Relaxed structures: Ag8In3

Shear strain was applied to Ag8In3 between [100] and [010]. The strain is the decrease of the right angle between them, in hundredths of a radian. Indices refer to the conventional cell of the ordered crystal (C2/m). On the cubic axes of the simpler crystal in which Ag and In aren't told apart, [010] is of the type <100> and [100] is of the type <210>. Only the atoms relaxed in the strained cells.

Ag8In3 (C2/m), relaxed in PBEsol (VASP):
{"group": "C2/m", "cell": {"a": 9.306, "b": 4.075, "c": 10.759, "beta": 105.66}, "sites": [["Ag", "4i", 0.0459, 0.5, 0.8189], ["Ag", "4i", 0.1352, 0.5, 0.4531], ["Ag", "4i", 0.1787, 0, 0.2717], ["Ag", "4i", 0.2256, 0.5, 0.0892], ["In", "2a", 0, 0, 0], ["In", "4i", 0.0974, 0, 0.6421]]}

Ag8In3 (C2/m), +1.2% shear strain between [100] and [010], relaxed in r2SCAN (VASP):
{"group": "P-1", "cell": {"a": 4.123, "b": 5.108, "c": 10.848, "alpha": 77.15, "beta": 79.16, "gamma": 66.89}, "sites": [["Ag", "2i", 0.1777, 0.9155, 0.7286], ["Ag", "2i", 0.2743, 0.3619, 0.0894], ["Ag", "2i", 0.3644, 0.8176, 0.453], ["Ag", "2i", 0.4535, 0.2739, 0.8189], ["In", "1a", 0, 0, 0], ["In", "2i", 0.0979, 0.4465, 0.3586]]}

Ag8In3 (C2/m), +1.2% shear strain between [100] and [010], relaxed in PBEsol (VASP):
{"group": "P-1", "cell": {"a": 4.075, "b": 5.058, "c": 10.698, "alpha": 77.04, "beta": 79.13, "gamma": 66.93}, "sites": [["Ag", "2i", 0.1785, 0.9143, 0.7283], ["Ag", "2i", 0.2744, 0.3619, 0.0892], ["Ag", "2i", 0.3644, 0.8173, 0.4531], ["Ag", "2i", 0.454, 0.273, 0.8189], ["In", "1a", 0, 0, 0], ["In", "2i", 0.0977, 0.4473, 0.3579]]}

Ag8In3 (C2/m), +2.4% shear strain between [100] and [010], relaxed in r2SCAN (VASP):
{"group": "P-1", "cell": {"a": 4.123, "b": 5.085, "c": 10.844, "alpha": 77.26, "beta": 79.27, "gamma": 67.47}, "sites": [["Ag", "2i", 0.1772, 0.9157, 0.7286], ["Ag", "2i", 0.2744, 0.3618, 0.0894], ["Ag", "2i", 0.364, 0.8176, 0.453], ["Ag", "2i", 0.4532, 0.2742, 0.8188], ["In", "1a", 0, 0, 0], ["In", "2i", 0.0985, 0.4462, 0.3587]]}

Ag8In3 (C2/m), +2.4% shear strain between [100] and [010], relaxed in PBEsol (VASP):
{"group": "P-1", "cell": {"a": 4.075, "b": 5.035, "c": 10.694, "alpha": 77.14, "beta": 79.24, "gamma": 67.51}, "sites": [["Ag", "2i", 0.1782, 0.9145, 0.7284], ["Ag", "2i", 0.2744, 0.3619, 0.0892], ["Ag", "2i", 0.3639, 0.8174, 0.4531], ["Ag", "2i", 0.4538, 0.2732, 0.8189], ["In", "1a", 0, 0, 0], ["In", "2i", 0.0982, 0.4472, 0.358]]}

Ag8In3 (C2/m), +3.6% shear strain between [100] and [010], relaxed in r2SCAN (VASP):
{"group": "P-1", "cell": {"a": 4.123, "b": 5.063, "c": 10.84, "alpha": 77.36, "beta": 79.38, "gamma": 68.05}, "sites": [["Ag", "2i", 0.177, 0.9157, 0.7286], ["Ag", "2i", 0.2743, 0.3619, 0.0894], ["Ag", "2i", 0.3635, 0.8178, 0.4531], ["Ag", "2i", 0.4531, 0.2743, 0.8188], ["In", "1a", 0, 0, 0], ["In", "2i", 0.099, 0.4462, 0.3588]]}

Ag8In3 (C2/m), +3.6% shear strain between [100] and [010], relaxed in PBEsol (VASP):
{"group": "P-1", "cell": {"a": 4.076, "b": 5.013, "c": 10.69, "alpha": 77.25, "beta": 79.35, "gamma": 68.09}, "sites": [["Ag", "2i", 0.178, 0.9146, 0.7284], ["Ag", "2i", 0.2745, 0.3618, 0.0892], ["Ag", "2i", 0.3634, 0.8175, 0.4532], ["Ag", "2i", 0.4536, 0.2735, 0.8188], ["In", "1a", 0, 0, 0], ["In", "2i", 0.0987, 0.447, 0.3581]]}
